Relaxed structures: La3AlO

In La3AlO, a fraction x of the Al atoms was replaced by Cr. Every composition used one cell of 10 atoms with 2 of these sites, and the atoms and the lattice relaxed.

La3AlO (Pm-3m), relaxed in r2SCAN (VASP):
{"group": "Pm-3m", "cell": {"a": 5.033}, "sites": [["Al", "1a", 0, 0, 0], ["La", "3c", 0, 0.5, 0.5], ["O", "1b", 0.5, 0.5, 0.5]]}

La3AlO (Pm-3m), relaxed in PBEsol (VASP):
{"group": "Pm-3m", "cell": {"a": 4.967}, "sites": [["Al", "1a", 0, 0, 0], ["La", "3c", 0, 0.5, 0.5], ["O", "1b", 0.5, 0.5, 0.5]]}

La3AlO (Pm-3m), relaxed in MS0 (VASP):
{"group": "Pm-3m", "cell": {"a": 5.016}, "sites": [["Al", "1a", 0, 0, 0], ["La", "3c", 0, 0.5, 0.5], ["O", "1b", 0.5, 0.5, 0.5]]}

La6AlCrO2 (Fm-3m), spin-polarized, relaxed in PBEsol (VASP) (doubtful: two programs disagree under PBEsol):
{"group": "Fm-3m", "cell": {"a": 9.939}, "sites": [["Al", "4b", 0, 0, 0.5], ["Cr", "4a", 0, 0, 0], ["La", "24d", 0, 0.25, 0.25], ["O", "8c", 0.25, 0.25, 0.25]]}

La6AlCrO2 (Fm-3m), spin-polarized, relaxed in MS0 (VASP):
{"group": "Fm-3m", "cell": {"a": 10.063}, "sites": [["Al", "4b", 0, 0, 0.5], ["Cr", "4a", 0, 0, 0], ["La", "24d", 0, 0.25, 0.25], ["O", "8c", 0.25, 0.25, 0.25]]}

La3CrO (Pm-3m), spin-polarized, relaxed in r2SCAN (VASP):
{"group": "Pm-3m", "cell": {"a": 5.066}, "sites": [["Cr", "1a", 0, 0, 0], ["La", "3c", 0, 0.5, 0.5], ["O", "1b", 0.5, 0.5, 0.5]]}

La3CrO (Pm-3m), spin-polarized, relaxed in PBEsol (VASP):
{"group": "Pm-3m", "cell": {"a": 4.966}, "sites": [["Cr", "1a", 0, 0, 0], ["La", "3c", 0, 0.5, 0.5], ["O", "1b", 0.5, 0.5, 0.5]]}
